Relaxed structures: Zr2WHfSi4

In Zr2WHfSi4, every W atom was replaced by Nb or Mo. Each began in the structure of Zr2WHfSi4, and the atoms and the lattice relaxed within its symmetry.

Zr2WHfSi4 (Pm), relaxed in r2SCAN (VASP):
{"group": "Pm", "cell": {"a": 5.163, "b": 3.778, "c": 6.736, "beta": 91.49}, "sites": [["Hf", "1b", 0.1277, 0.5, 0.8264], ["Si", "1a", 0.1306, 0, 0.5383], ["Si", "1a", 0.3622, 0, 0.0466], ["Si", "1b", 0.6437, 0.5, 0.9697], ["Si", "1b", 0.8622, 0.5, 0.4445], ["W", "1a", 0.8799, 0, 0.1723], ["Zr", "1a", 0.6255, 0, 0.679], ["Zr", "1b", 0.3682, 0.5, 0.3232]]}

Zr2WHfSi4 (Pm), relaxed in SCAN (VASP):
{"group": "Pm", "cell": {"a": 5.159, "b": 3.753, "c": 6.717, "beta": 91.54}, "sites": [["Hf", "1b", 0.1271, 0.5, 0.8278], ["Si", "1a", 0.1311, 0, 0.54], ["Si", "1a", 0.3604, 0, 0.0465], ["Si", "1b", 0.645, 0.5, 0.97], ["Si", "1b", 0.862, 0.5, 0.4425], ["W", "1a", 0.8808, 0, 0.1712], ["Zr", "1a", 0.6253, 0, 0.6785], ["Zr", "1b", 0.3683, 0.5, 0.3234]]}

Zr2NbHfSi4 (Pm), relaxed in LDA (VASP):
{"group": "Pm", "cell": {"a": 5.179, "b": 3.722, "c": 6.766, "beta": 90.76}, "sites": [["Hf", "1b", 0.1254, 0.5, 0.826], ["Nb", "1a", 0.8775, 0, 0.1749], ["Si", "1a", 0.1363, 0, 0.5418], ["Si", "1a", 0.3598, 0, 0.0447], ["Si", "1b", 0.6415, 0.5, 0.9629], ["Si", "1b", 0.8613, 0.5, 0.45], ["Zr", "1a", 0.6263, 0, 0.6766], ["Zr", "1b", 0.3719, 0.5, 0.3232]]}

Zr2NbHfSi4 (Pm), relaxed in SCAN (VASP):
{"group": "Pm", "cell": {"a": 5.232, "b": 3.742, "c": 6.849, "beta": 90.75}, "sites": [["Hf", "1b", 0.1246, 0.5, 0.8273], ["Nb", "1a", 0.8782, 0, 0.1738], ["Si", "1a", 0.1349, 0, 0.5431], ["Si", "1a", 0.3612, 0, 0.0441], ["Si", "1b", 0.6398, 0.5, 0.9623], ["Si", "1b", 0.8635, 0.5, 0.4501], ["Zr", "1a", 0.6251, 0, 0.6761], ["Zr", "1b", 0.3728, 0.5, 0.3233]]}

Zr2MoHfSi4 (Pm), relaxed in LDA (VASP):
{"group": "Pm", "cell": {"a": 5.139, "b": 3.731, "c": 6.672, "beta": 91.38}, "sites": [["Hf", "1b", 0.1288, 0.5, 0.8249], ["Mo", "1a", 0.8788, 0, 0.1734], ["Si", "1a", 0.1324, 0, 0.5391], ["Si", "1a", 0.3589, 0, 0.047], ["Si", "1b", 0.6461, 0.5, 0.9693], ["Si", "1b", 0.8606, 0.5, 0.4437], ["Zr", "1a", 0.6254, 0, 0.678], ["Zr", "1b", 0.3689, 0.5, 0.3245]]}

Zr2MoHfSi4 (Pm), relaxed in SCAN (VASP):
{"group": "Pm", "cell": {"a": 5.181, "b": 3.74, "c": 6.757, "beta": 91.41}, "sites": [["Hf", "1b", 0.1283, 0.5, 0.8258], ["Mo", "1a", 0.8789, 0, 0.1728], ["Si", "1a", 0.1313, 0, 0.5401], ["Si", "1a", 0.3598, 0, 0.0464], ["Si", "1b", 0.6452, 0.5, 0.9693], ["Si", "1b", 0.8627, 0.5, 0.4435], ["Zr", "1a", 0.6241, 0, 0.6777], ["Zr", "1b", 0.3697, 0.5, 0.3243]]}
